Relaxed structures: Ge3Sc6Sb6AsTe20

A second As atom was put on Te sites at different distances from the first, in As-doped GeSc2Sb2Te7. All runs used one cell of 36 atoms, in which the atoms and the lattice relaxed.

Ge3Sc6Sb6AsTe20 (P31m), relaxed in rVV10:
{"group": "P31m", "cell": {"a": 7.365, "c": 23.778}, "sites": [["As", "1a", 0, 0, 0.7195], ["Ge", "1a", 0, 0, 0.5047], ["Ge", "2b", "1/3", "2/3", 0.5019], ["Sb", "3c", 0, 0.3335, 0.3403], ["Sb", "3c", 0, 0.6656, 0.9103], ["Sc", "3c", 0, 0.3335, 0.0812], ["Sc", "3c", 0, 0.6865, 0.6623], ["Te", "1a", 0, 0, 0.0071], ["Te", "1a", 0, 0, 0.2676], ["Te", "2b", "1/3", "2/3", 0.0076], ["Te", "2b", "1/3", "2/3", 0.2675], ["Te", "2b", "1/3", "2/3", 0.7249], ["Te", "3c", 0, 0.3286, 0.8379], ["Te", "3c", 0, 0.3386, 0.5858], ["Te", "3c", 0, 0.6668, 0.1475], ["Te", "3c", 0, 0.6677, 0.434]]}

Ge3Sc6Sb6As2Te19 (Cm), close pair, relaxed in rVV10:
{"group": "Cm", "cell": {"a": 7.33, "b": 12.615, "c": 23.96, "beta": 90.44}, "sites": [["As", "2a", 0.0184, 0, 0.7188], ["As", "2a", 0.1538, 0.5, 0.8402], ["Ge", "2a", 0.4977, 0.5, 0.5054], ["Ge", "4b", 0.4992, 0.1664, 0.5028], ["Sb", "2a", 0.16, 0.5, 0.3408], ["Sb", "2a", 0.3437, 0, 0.9055], ["Sb", "4b", 0.1607, 0.1667, 0.3407], ["Sb", "4b", 0.3135, 0.3419, 0.9045], ["Sc", "2a", 0.1616, 0.5, 0.0808], ["Sc", "2a", 0.3308, 0, 0.6618], ["Sc", "4b", 0.1619, 0.1665, 0.0808], ["Sc", "4b", 0.3568, 0.3408, 0.6628], ["Te", "2a", 0.1784, 0.5, 0.5863], ["Te", "2a", 0.3296, 0, 0.149], ["Te", "2a", 0.3361, 0, 0.4349], ["Te", "2a", 0.4907, 0.5, 0.0083], ["Te", "2a", 0.4953, 0.5, 0.268], ["Te", "4b", 0.0182, 0.3355, 0.7258], ["Te", "4b", 0.1512, 0.1622, 0.8355], ["Te", "4b", 0.1835, 0.1698, 0.5866], ["Te", "4b", 0.3308, 0.3329, 0.1489], ["Te", "4b", 0.3376, 0.3337, 0.435], ["Te", "4b", 0.4931, 0.1666, 0.0088], ["Te", "4b", 0.4955, 0.1667, 0.2679]]}

Ge3Sc6Sb6As2Te19 (P31m), middle pair, relaxed in rVV10:
{"group": "P31m", "cell": {"a": 7.362, "c": 23.51}, "sites": [["As", "2b", "1/3", "2/3", 0.7201], ["Ge", "1a", 0, 0, 0.5041], ["Ge", "2b", "1/3", "2/3", 0.507], ["Sb", "3c", 0, 0.333, 0.3408], ["Sb", "3c", 0, 0.6678, 0.9061], ["Sc", "3c", 0, 0.333, 0.08], ["Sc", "3c", 0, 0.6518, 0.6663], ["Te", "1a", 0, 0, 0.0062], ["Te", "1a", 0, 0, 0.2672], ["Te", "1a", 0, 0, 0.7257], ["Te", "2b", "1/3", "2/3", 0.0055], ["Te", "2b", "1/3", "2/3", 0.2673], ["Te", "3c", 0, 0.3282, 0.5898], ["Te", "3c", 0, 0.3401, 0.8321], ["Te", "3c", 0, 0.6656, 0.4366], ["Te", "3c", 0, 0.6663, 0.1473]]}

Ge3Sc6Sb6As2Te19 (P31m), far pair, relaxed in rVV10:
{"group": "P31m", "cell": {"a": 7.359, "c": 23.626}, "sites": [["As", "1a", 0, 0, 0.0073], ["As", "1a", 0, 0, 0.7127], ["Ge", "1a", 0, 0, 0.5039], ["Ge", "2b", "1/3", "2/3", 0.5018], ["Sb", "3c", 0, 0.3333, 0.3382], ["Sb", "3c", 0, 0.6829, 0.9172], ["Sc", "3c", 0, 0.3163, 0.0777], ["Sc", "3c", 0, 0.674, 0.6616], ["Te", "1a", 0, 0, 0.2645], ["Te", "2b", "1/3", "2/3", 0.009], ["Te", "2b", "1/3", "2/3", 0.2652], ["Te", "2b", "1/3", "2/3", 0.7256], ["Te", "3c", 0, 0.3303, 0.843], ["Te", "3c", 0, 0.3353, 0.5854], ["Te", "3c", 0, 0.6598, 0.1462], ["Te", "3c", 0, 0.6668, 0.4335]]}
